Relaxed structures: LaAu6

One point defect at a time was put into LaAu6: La vacancy; Au vacancy (site 1 of 3); La-on-Au antisite (site 2 of 3). The perfect cell has 28 atoms. Its lattice was held, and the atoms relaxed.

LaAu6 (C2/c), relaxed in PBEsol:
{"group": "C2/c", "cell": {"a": 7.811, "b": 7.822, "c": 9.047, "beta": 100.44}, "sites": [["Au", "8f", 0.0986, 0.4365, 0.1349], ["Au", "8f", 0.1474, 0.1848, 0.3724], ["Au", "8f", 0.1971, 0.0789, 0.0825], ["La", "4e", 0, 0.1909, 0.75]]}

A neutral La vacancy in LaAu6 (C2/c), 28-atom cell, relaxed in r2SCAN:
{"group": "C2", "cell": {"a": 18.591, "b": 7.927, "c": 7.902, "beta": 104.84}, "sites": [["Au", "4c", 0.0569, 0.4427, 0.6606], ["Au", "4c", 0.0584, 0.9409, 0.1555], ["Au", "4c", 0.0598, 0.6896, 0.4099], ["Au", "4c", 0.0612, 0.1925, 0.9122], ["Au", "4c", 0.0797, 0.7848, 0.8038], ["Au", "4c", 0.0798, 0.3199, 0.2615], ["Au", "4c", 0.1594, 0.4665, 0.9825], ["Au", "4c", 0.1668, 0.9424, 0.4666], ["Au", "4c", 0.1851, 0.3002, 0.5845], ["Au", "4c", 0.1869, 0.0486, 0.8322], ["Au", "4c", 0.1922, 0.5634, 0.3505], ["Au", "4c", 0.1975, 0.8111, 0.1016], ["La", "2b", 0, 0.0644, 0.5], ["La", "4c", 0.2487, 0.181, 0.2421]]}

A neutral La vacancy in LaAu6 (C2/c), 28-atom cell, relaxed in PBEsol:
{"group": "C2", "cell": {"a": 18.361, "b": 7.822, "c": 7.811, "beta": 104.29}, "sites": [["Au", "4c", 0.0567, 0.4431, 0.6613], ["Au", "4c", 0.0593, 0.9388, 0.1546], ["Au", "4c", 0.0601, 0.6898, 0.4118], ["Au", "4c", 0.0607, 0.19, 0.9109], ["Au", "4c", 0.0794, 0.7867, 0.8042], ["Au", "4c", 0.0799, 0.3189, 0.2614], ["Au", "4c", 0.1606, 0.4628, 0.9808], ["Au", "4c", 0.1678, 0.9428, 0.4656], ["Au", "4c", 0.185, 0.3014, 0.5843], ["Au", "4c", 0.1873, 0.0505, 0.8323], ["Au", "4c", 0.1918, 0.5647, 0.3484], ["Au", "4c", 0.1978, 0.812, 0.1011], ["La", "2b", 0, 0.0652, 0.5], ["La", "4c", 0.2498, 0.1818, 0.2441]]}

A neutral Au vacancy (site 1 of 3) in LaAu6 (C2/c), 28-atom cell, relaxed in r2SCAN:
27
Lattice="-7.9021 0 -0.0369 0 -7.9273 0 2.3386 3.9637 8.9963" pbc="T T T"
Au -2.47 -4.686 0.731
Au -6.554 -0.557 0.674
Au -1.366 -1.441 1.129
Au -5.356 -5.467 1.16
Au -7.377 -3.497 1.213
Au -3.376 0.504 1.165
La -4.362 -2.484 2.018
La -0.46 -6.454 2.478
Au -1.421 -3.43 3.271
Au -5.267 0.406 3.265
Au -3.427 -5.444 3.407
Au 0.569 -1.491 3.356
Au -6.163 -4.522 3.748
Au -2.472 -0.655 3.837
Au -3.407 -3.143 5.116
Au 0.737 0.596 5.288
Au -6.087 -2.378 5.647
Au -2.145 1.393 5.634
Au -0.192 -4.49 5.757
La -1.162 -1.56 6.7
La -5.107 2.522 6.651
Au -4.075 -2.397 7.725
Au 1.898 -0.411 7.741
Au -2.202 3.409 7.741
Au -0.31 1.38 7.875
Au -3.196 0.484 8.094
Au 1.061 -3.228 8.333

A neutral Au vacancy (site 1 of 3) in LaAu6 (C2/c), 28-atom cell, relaxed in PBEsol:
27
Lattice="-7.8107 0 0.002 0 -7.8222 0 2.2677 3.9111 8.8961" pbc="T T T"
Au -2.452 -4.598 0.741
Au -6.456 -0.542 0.719
Au -1.358 -1.434 1.132
Au -5.302 -5.406 1.182
Au -7.285 -3.437 1.229
Au -3.358 0.487 1.16
La -4.327 -2.458 2.06
La -0.454 -6.367 2.405
Au -1.406 -3.401 3.252
Au 0.526 -1.462 3.319
Au -5.209 0.388 3.302
Au -3.39 -5.391 3.358
Au -6.114 -4.476 3.745
Au -2.442 -0.639 3.791
Au -3.36 -3.16 5.113
Au 0.671 0.603 5.225
Au -6.009 -2.325 5.594
Au -2.163 1.391 5.595
Au -0.225 -4.404 5.693
La -1.184 -1.521 6.637
La -5.094 2.476 6.63
Au -2.221 -4.446 7.67
Au -4.09 -2.362 7.68
Au 1.814 -0.417 7.667
Au -0.333 1.392 7.787
Au -3.175 0.483 8.043
Au 0.972 -3.215 8.207

A neutral La-on-Au antisite (site 2 of 3) in LaAu6 (C2/c), 28-atom cell, relaxed in r2SCAN:
28
Lattice="-7.9021 0 -0.0369 0 -7.9273 0 2.3386 3.9637 8.9963" pbc="T T T"
Au -6.698 -0.902 0.566
Au -2.274 -4.589 0.753
Au -3.391 -7.408 1.112
Au -7.429 -3.718 1.126
Au -4.938 -5.143 1.216
Au -1.478 -1.56 1.268
La -4.386 -2.322 2.253
La -0.594 -6.557 2.447
Au -5.424 0.576 3.024
Au -1.339 -3.555 3.331
Au 0.618 -1.573 3.317
Au -3.454 -5.38 3.534
Au -6.294 -4.54 3.614
Au -2.155 -0.814 3.868
Au 0.643 0.582 5.146
Au -3.245 -3.165 5.314
Au -4.264 -0.47 5.547
Au -6.122 -2.539 5.64
Au -2.071 1.324 5.606
Au -0.231 -4.528 5.719
La -5.05 2.464 6.362
La -0.984 -1.507 6.843
Au 1.741 -0.09 7.606
Au -2.282 -4.406 7.681
Au -0.399 1.546 7.955
La -4.289 -2.234 8.142
Au 0.988 -3.633 8.24
Au -3.087 0.723 8.202

A neutral La-on-Au antisite (site 2 of 3) in LaAu6 (C2/c), 28-atom cell, relaxed in PBEsol:
28
Lattice="-7.8107 0 0.002 0 -7.8222 0 2.2677 3.9111 8.8961" pbc="T T T"
Au -6.551 -0.883 0.639
Au -2.323 -4.519 0.738
Au -7.366 -3.634 1.128
Au -3.37 0.506 1.149
Au -1.43 -1.52 1.222
Au -4.949 -5.082 1.279
La -4.331 -2.319 2.28
La -0.556 -6.427 2.372
Au -5.372 0.541 3.061
Au -1.368 -3.476 3.278
Au 0.572 -1.544 3.304
Au -3.4 -5.361 3.496
Au -6.231 -4.475 3.649
Au -2.186 -0.713 3.765
Au 0.597 0.615 5.09
Au -3.255 -3.181 5.259
Au -4.211 -0.472 5.535
Au -6.066 -2.501 5.625
Au -2.094 1.343 5.594
Au -0.282 -4.427 5.651
La -5.073 2.4 6.413
La -1.053 -1.475 6.688
Au 1.654 -0.247 7.507
Au -2.256 -4.379 7.64
Au -0.344 1.529 7.821
La -4.212 -2.248 8.075
Au 0.905 -3.497 8.16
Au -3.048 0.69 8.157
